LiSrRhF6 (P312)

This crystal was derived from NaSrRhF6 (P312) by replacing Na by Li.

r2SCAN: meta-GGA DFT (our DFT code), gave the structure
HSE06: hybrid DFT (VASP), relaxed for itself
PBEsol: plane-wave DFT (Quantum ESPRESSO), relaxed for itself
PET-MAD-S 1.6: machine-learned potential, relaxed for itself

Computing times, on virtual CPUs of a shared AMD EPYC server
Method | k-points | One run
r2SCAN (our DFT code) | 6×6×5 | 41 s on 1 CPU
PBEsol (Quantum ESPRESSO) | 6×6×5 | not given
r2SCAN-L (VASP) | 6×6×5 | not given
r2SCAN+SOC (our DFT code) | 6×6×5 | 65 s on 1 CPU
HISS (our DFT code) | 3×3×3 | 56 s on 1 CPU
HSE06 (VASP) | 3×3×3 | not given
PET-MAD-S 1.6 | n/a | under 1 s on 1 CPU
One run is the wall time to compute the 9-atom cell from scratch, at fixed geometry with those k-points, plus any analysis of its bands, orbitals and charges, which differs between methods. Semilocal runs correct the energies, forces and stresses of HISS (our DFT code) and HSE06 (VASP) for a coarse k-mesh, and a single run's time leaves them out.

The HSE06 k-mesh is coarse, which can put its gap about 0.05 eV off.

Band gap (eV): r2SCAN gives 2.76, HSE06 gives 4.72, PBEsol gives 2.09
Formation energy (eV/atom): r2SCAN gives −2.943, HSE06 gives −2.908, PBEsol gives −2.674, PET-MAD-S 1.6 gives −2.965
Volume per atom (Å³): r2SCAN gives 13.83, HSE06 gives 14.01, PBEsol gives 13.76, PET-MAD-S 1.6 gives 13.84
Mean static permittivity: r2SCAN gives 6.2, PBEsol gives 6.5
Bulk modulus (GPa): PBEsol gives 60, PET-MAD-S 1.6 gives 60
Mean electronic permittivity: r2SCAN gives 2.36, PBEsol gives 2.50
Shear modulus (GPa): PBEsol gives 23, PET-MAD-S 1.6 gives 25

In r2SCAN the gap is nearly direct; the valence edge is mainly Rh d and F p; the conduction edge is mainly Rh d and F p. The hybrid HISS in our DFT code disagrees on the band gap, giving 6.10 eV.

At 0 K, r2SCAN finds no imaginary vibration at the zone centre.

The crystal is trigonal (P312). Its primitive cell in POSCAR format:
LiSrRhF6
1.0
5.2153 0 0
-2.6076 4.5166 0
0 0 5.2844
F Li Sr Rh
6 1 1 1
Direct
0.3409 0.0302 0.79
0.9698 0.3107 0.79
0.6893 0.6591 0.79
0.9698 0.6591 0.21
0.6893 0.0302 0.21
0.3409 0.3107 0.21
0 0 0
0.3333 0.6667 0.5
0.6667 0.3333 0

Sr has 6 F at 2.42 Å; Li has 6 F at 2.03 Å; Rh has 6 F at 1.98 Å.